Relaxed structures: Sn2S3Se

The S and Se atoms of Sn2S3Se were arranged in different patterns on the sites that they share. All patterns used one cell of 12 atoms with 8 of these sites, and the atoms and the lattice relaxed.

Sn2S3Se (Cm), Cm order with 42% unlike pairs, relaxed in PBE+D3(BJ) (VASP):
{"group": "Cm", "cell": {"a": 24.314, "b": 3.714, "c": 6.419, "beta": 105.22}, "sites": [["S", "2a", 0.1245, 0, 0.7906], ["S", "2a", 0.1252, 0.5, 0.288], ["S", "2a", 0.25, 0, 0.2484], ["S", "2a", 0.3749, 0.5, 0.2049], ["S", "2a", 0.3749, 0, 0.7073], ["S", "2a", 0.4996, 0.5, 0.0001], ["Se", "2a", 0.2427, 0.5, 0.7405], ["Se", "2a", 0.493, 0, 0.4901], ["Sn", "2a", 0.0616, 0.5, 0.895], ["Sn", "2a", 0.0629, 0, 0.3927], ["Sn", "2a", 0.312, 0, 0.9783], ["Sn", "2a", 0.3124, 0.5, 0.4758]]}
